Relaxed structures: SrPd2Sb

In SrPd2Sb, every Sr atom was replaced by Ca, Ba or La. Each began in the structure of SrPd2Sb, and the atoms and the lattice relaxed within its symmetry.

SrPd2Sb (R-3m), relaxed in PBEsol (our DFT code):
{"group": "R-3m", "cell": {"a": 4.569, "c": 15.382}, "sites": [["Pd", "6c", 0, 0, 0.199], ["Sb", "3b", 0, 0, 0.5], ["Sr", "3a", 0, 0, 0]]}

SrPd2Sb (R-3m), relaxed in BEEF-vdW (VASP):
{"group": "R-3m", "cell": {"a": 4.684, "c": 15.582}, "sites": [["Pd", "6c", 0, 0, 0.2009], ["Sb", "3b", 0, 0, 0.5], ["Sr", "3a", 0, 0, 0]]}

SrPd2Sb (R-3m), relaxed in revTPSS (VASP):
{"group": "R-3m", "cell": {"a": 4.578, "c": 15.475}, "sites": [["Pd", "6c", 0, 0, 0.1986], ["Sb", "3b", 0, 0, 0.5], ["Sr", "3a", 0, 0, 0]]}

SrPd2Sb (R-3m), relaxed in HSE06 (our DFT code):
{"group": "R-3m", "cell": {"a": 4.613, "c": 15.605}, "sites": [["Pd", "6c", 0, 0, 0.1972], ["Sb", "3b", 0, 0, 0.5], ["Sr", "3a", 0, 0, 0]]}

CaPd2Sb (R-3m), relaxed in PBEsol (our DFT code):
{"group": "R-3m", "cell": {"a": 4.552, "c": 13.992}, "sites": [["Ca", "3a", 0, 0, 0], ["Pd", "6c", 0, 0, 0.2063], ["Sb", "3b", 0, 0, 0.5]]}

CaPd2Sb (R-3m), relaxed in BEEF-vdW (VASP):
{"group": "R-3m", "cell": {"a": 4.673, "c": 14.001}, "sites": [["Ca", "3a", 0, 0, 0], ["Pd", "6c", 0, 0, 0.2101], ["Sb", "3b", 0, 0, 0.5]]}

CaPd2Sb (R-3m), relaxed in revTPSS (VASP):
{"group": "R-3m", "cell": {"a": 4.558, "c": 14.024}, "sites": [["Ca", "3a", 0, 0, 0], ["Pd", "6c", 0, 0, 0.2067], ["Sb", "3b", 0, 0, 0.5]]}

CaPd2Sb (R-3m), relaxed in HSE06 (our DFT code):
{"group": "R-3m", "cell": {"a": 4.586, "c": 14.333}, "sites": [["Ca", "3a", 0, 0, 0], ["Pd", "6c", 0, 0, 0.204], ["Sb", "3b", 0, 0, 0.5]]}

BaPd2Sb (R-3m), relaxed in PBEsol (our DFT code):
{"group": "R-3m", "cell": {"a": 4.597, "c": 16.328}, "sites": [["Ba", "3a", 0, 0, 0], ["Pd", "6c", 0, 0, 0.1959], ["Sb", "3b", 0, 0, 0.5]]}

BaPd2Sb (R-3m), relaxed in BEEF-vdW (VASP):
{"group": "R-3m", "cell": {"a": 4.719, "c": 16.545}, "sites": [["Ba", "3a", 0, 0, 0], ["Pd", "6c", 0, 0, 0.1973], ["Sb", "3b", 0, 0, 0.5]]}

BaPd2Sb (R-3m), relaxed in revTPSS (VASP):
{"group": "R-3m", "cell": {"a": 4.612, "c": 16.372}, "sites": [["Ba", "3a", 0, 0, 0], ["Pd", "6c", 0, 0, 0.1951], ["Sb", "3b", 0, 0, 0.5]]}

BaPd2Sb (R-3m), relaxed in HSE06 (our DFT code):
{"group": "R-3m", "cell": {"a": 4.659, "c": 16.537}, "sites": [["Ba", "3a", 0, 0, 0], ["Pd", "6c", 0, 0, 0.1925], ["Sb", "3b", 0, 0, 0.5]]}

LaPd2Sb (R-3m), relaxed in PBEsol (our DFT code):
{"group": "R-3m", "cell": {"a": 4.594, "c": 14.215}, "sites": [["La", "3a", 0, 0, 0], ["Pd", "6c", 0, 0, 0.2112], ["Sb", "3b", 0, 0, 0.5]]}

LaPd2Sb (R-3m), relaxed in BEEF-vdW (VASP):
{"group": "R-3m", "cell": {"a": 4.731, "c": 14.173}, "sites": [["La", "3a", 0, 0, 0], ["Pd", "6c", 0, 0, 0.215], ["Sb", "3b", 0, 0, 0.5]]}

LaPd2Sb (R-3m), relaxed in revTPSS (VASP):
{"group": "R-3m", "cell": {"a": 4.605, "c": 14.212}, "sites": [["La", "3a", 0, 0, 0], ["Pd", "6c", 0, 0, 0.2108], ["Sb", "3b", 0, 0, 0.5]]}

LaPd2Sb (R-3m), relaxed in HSE06 (our DFT code):
{"group": "R-3m", "cell": {"a": 4.658, "c": 14.215}, "sites": [["La", "3a", 0, 0, 0], ["Pd", "6c", 0, 0, 0.2097], ["Sb", "3b", 0, 0, 0.5]]}

CaPd2Sb (R-3m), held on the lattice of SrPd2Sb, relaxed in r2SCAN (our DFT code):
{"group": "R-3m", "cell": {"a": 4.613, "c": 15.526}, "sites": [["Ca", "3a", 0, 0, 0], ["Pd", "6c", 0, 0, 0.1977], ["Sb", "3b", 0, 0, 0.5]]}

CaPd2Sb (R-3m), held on the lattice of SrPd2Sb, relaxed in PBEsol (our DFT code):
{"group": "R-3m", "cell": {"a": 4.569, "c": 15.383}, "sites": [["Ca", "3a", 0, 0, 0], ["Pd", "6c", 0, 0, 0.1989], ["Sb", "3b", 0, 0, 0.5]]}

CaPd2Sb (R-3m), held on the lattice of SrPd2Sb, relaxed in BEEF-vdW (VASP):
{"group": "R-3m", "cell": {"a": 4.684, "c": 15.582}, "sites": [["Ca", "3a", 0, 0, 0], ["Pd", "6c", 0, 0, 0.2012], ["Sb", "3b", 0, 0, 0.5]]}

CaPd2Sb (R-3m), held on the lattice of SrPd2Sb, relaxed in revTPSS (VASP):
{"group": "R-3m", "cell": {"a": 4.579, "c": 15.473}, "sites": [["Ca", "3a", 0, 0, 0], ["Pd", "6c", 0, 0, 0.1986], ["Sb", "3b", 0, 0, 0.5]]}

CaPd2Sb (R-3m), held on the lattice of SrPd2Sb, relaxed in HSE06 (our DFT code):
{"group": "R-3m", "cell": {"a": 4.613, "c": 15.605}, "sites": [["Ca", "3a", 0, 0, 0], ["Pd", "6c", 0, 0, 0.1972], ["Sb", "3b", 0, 0, 0.5]]}
